Lu8MnZn3 (P63mc)

The starting structure is that of Er8CoIn3 (P63mc), with Co replaced by Mn, Er replaced by Lu, and In replaced by Zn.

Method
VASP relaxed the atoms and the lattice in PBE, with PBE PAW potentials (Mn_pv, Zn, Lu_3), a 520 eV cutoff, Gaussian smearing of 0.1 eV and 3×3×4 k-points along the computed cell's own vectors. The spins are collinear and spin–orbit coupling is left out, so no moment has an orbital part. An atom's moment is the part within a sphere round it, so the atoms' moments needn't add up to the cell's. In a test, such moments on V to Ni lay typically 0.2 to 0.4 μB from measured ordered moments. In a test, a search of spin orders like the one below ended with antiparallel spins for three in four known antiferromagnets, and with parallel ones for seven in eight ferromagnets.

Computing times, on virtual CPUs of a shared server
Method | k-points | Work | Runs | Total CPU time
PBE (VASP) | 3×3×4 | 1 cell of 24 atoms, relaxed | 5 | 7.7 h
A total includes any relaxation, mostly from another method's geometry, and further runs for band edges, spin states, other properties or references, whose cells and meshes can differ.

The PBE formation energy is against the pure elements, each relaxed by the same method, and has no fitted corrections. In a test on known compounds, such values lay typically 0.05 eV per atom from measured enthalpies, and over 0.18 in one case of ten. It doesn't show whether the crystal is stable against other compounds.

Results
Net spin moment of the 24-atom cell: PBE gives 2.55 μB
Formation energy: PBE gives −0.136 eV/atom
Volume: PBE gives 23.56 Å³ per atom

In PBE the state given has parallel spins, and no gap or one of under 0.1 eV. Its spins started with sizes of 4 μB on Mn. The crystal was first relaxed from a start with parallel spins, and one other pattern of signs was then tried at that geometry. The first state is the one given. The other had antiparallel spins that cancel, and lay 14 meV per atom of Mn above it. An order that wasn't tried may lie lower. The relaxation kept the symmetry of the atoms and their starting spins. Any distortions of under 0.02 Å were then averaged out.

Structure
The crystal is hexagonal, P63mc (No. 186), with a = 9.803 Å, c = 6.795 Å. These and the sites are of the conventional cell, and the computed one has 24 atoms.

Element | Site | Position | Spin moment in PBE (μB)
Mn | 2b | 1/3, 2/3, 0.0540 | 1.51
Zn | 6c | 0.3307, 0.1654, 0.0467 | 0.01
Lu | 6c | 0.0688, 0.5344, 0.3045 | −0.07
Lu | 6c | 0.3468, 0.1734, 0.4902 | −0.03
Lu | 2b | 2/3, 1/3, 0.1735 | 0.01
Lu | 2a | 0, 0, 0.2664 | 0.06